LaY4Cd (P4/mmm)

LaY4Cd was modelled from LaY4Ag (P4/mmm) by replacing Ag by Cd.

The geometry is from PBEsol (420 eV cutoff) under symmetry constraints. Values from the hybrid HSE06 follow a separate relaxation.

Computing times, on virtual CPUs of a shared AMD EPYC server
Method | k-points | One run
PBEsol | 10×10×3 | 33 s on 1 CPU
r2SCAN | 10×10×3 | 45 s on 1 CPU
HSE06 | 8×8×3 | 52 s on 4 CPUs
HSEsol+SOC | 8×8×3 | 1.9 min on 16 CPUs
One run is the wall time to compute the 6-atom cell from scratch, at fixed geometry with those k-points, plus any analysis of its bands, orbitals and charges, which differs between methods.

The plasma energy is the unscreened one, from the bands' slopes on the Fermi surface, which was sampled on a fine grid of its own, and not on the k-mesh. It is not the plasmon's energy, which is shifted by transitions between bands. Among metals that have been measured, Drude fits to optical data mostly come within 10% of such values for simple and noble metals. They are up to about 40% lower for transition metals and their compounds, and lower still for strongly correlated ones. The mean over directions is a root mean square, and can be far from the value in any one direction: here the values in the basal plane and along c differ by a factor of up to 1.7. The resistivity is only the part that phonons cause in a perfect, ordered crystal, by the Boltzmann equation with harmonic phonons and no thermal expansion. In tests, half of 74 compounds measured 1.1 to 2 times r2SCAN's value, or 1.2 to 2.1 times PBEsol's, in part from their defects. A quarter measured more, carbides often several times as much, and a few about a third less than was computed. With a mean free path under about 3 nm a real metal's resistivity begins to saturate. That is left out, and may be why PBEsol puts titanium's and vanadium's about 25% high. Vanadium's is 60% high in r2SCAN, which makes its coupling too strong. The mean over directions is the inverse of the mean conductivity, and is near a polycrystal's value. HSE06 tends to make a metal's bands too wide and its moments too large, so a GGA is often nearer to measurement.

Property | PBEsol | HSE06
Formation energy (eV/atom) | −0.098 | −0.100
Volume per atom (Å³) | 29.74 | 32.30
Resistivity from phonons at 300 K (mean over directions), in μΩ cm | 98.2 | n/a
Drude plasma energy (mean over directions), in eV | 2.91 | n/a

It has no band gap in PBEsol. It has none in HSE06 or HSEsol+SOC either.

At 0 K, PBEsol finds no imaginary vibration in a supercell of 192 atoms.

The crystal is tetragonal (P4/mmm). Its primitive cell in JSON:
{"lattice_angstrom": [[3.5932, 0.0, 0.0], [0.0, 3.5932, 0.0], [0.0, 0.0, 13.8199]], "species": ["Y", "Y", "Y", "Y", "Cd", "La"], "fractional": [[0.0, 0.0, 0.3597], [0.0, 0.0, 0.6403], [0.5, 0.5, 0.1813], [0.5, 0.5, 0.8187], [0.5, 0.5, 0.5], [0.0, 0.0, 0.0]]}